Computed properties of Ti3VWSi3 (P6322)

Ti3VWSi3 was derived from Ti3V2Si3 (P63/mcm) by replacing 50% of the V by W in an ordered pattern.

How was it computed?
Structure relaxed by r2SCAN in the program VASP. Relaxed separately: PBE (GPAW) and the machine-learned potential PET-MAD-S 1.6.

Computing times, on virtual CPUs of a shared server
Method | k-points | One run
r2SCAN (VASP) | 5×5×6 | not given
r2SCAN (GPAW) | 5×5×6 | 21 min on 8 CPUs
PBE (GPAW) | 5×5×6 | 2.7 min on 8 CPUs
rSCAN (Quantum ESPRESSO) | 5×5×6 | not given
PET-MAD-S 1.6 | n/a | under 1 s on 1 CPU
One run is the wall time to compute the 16-atom cell from scratch, at fixed geometry with those k-points, plus any analysis of its bands, orbitals and charges, which differs between methods.

The density of states is a broadened average over interpolated bands, and can be 20% or more from the value at the Fermi level itself. The k-mesh alone can make changes of about 3% in the density of states, so its trend here is hardly resolved. A review of the runs doubts the density of states, as the average over energy may be far from the value at the Fermi level itself, and can even change the other way.

What does the calculation predict?
Method | Formation energy (eV/atom) | Volume per atom (Å³) | Bulk modulus (GPa) | Density of states within 0.4 eV of E_F (states/eV per atom)
r2SCAN | −0.712 | 14.68 | n/a | 0.62
PBE | −0.674 | 14.88 | n/a | 0.71
PET-MAD-S 1.6 | −0.732 | 14.68 | 164 | n/a

It has no band gap in r2SCAN, and the states at the Fermi level are mainly Ti d and V d.

What is known of its stability?
At 0 K, PET-MAD-S 1.6 finds no imaginary vibration in a supercell of 32 atoms. Its r2SCAN energy of mixing from Ti3V2Si3 and Ti3W2Si3 in the P63/mcm structure is −17 meV/atom.

Where are the atoms?
The crystal is hexagonal (P6322). Its primitive cell in POSCAR format:
Ti3VWSi3
1.0
0 -3.6787 6.3717
0 7.3574 0
-5.0093 0 0
Si Ti W V
6 6 2 2
Direct
0.3959 0 0.25
0 0.3959 0.25
0.6041 0.6041 0.25
0.6041 0 0.75
0 0.6041 0.75
0.3959 0.3959 0.75
0.7531 0 0.25
0 0.7531 0.25
0.2469 0.2469 0.25
0.2469 0 0.75
0 0.2469 0.75
0.7531 0.7531 0.75
0.3333 0.6667 0.5
0.6667 0.3333 0
0.6667 0.3333 0.5
0.3333 0.6667 0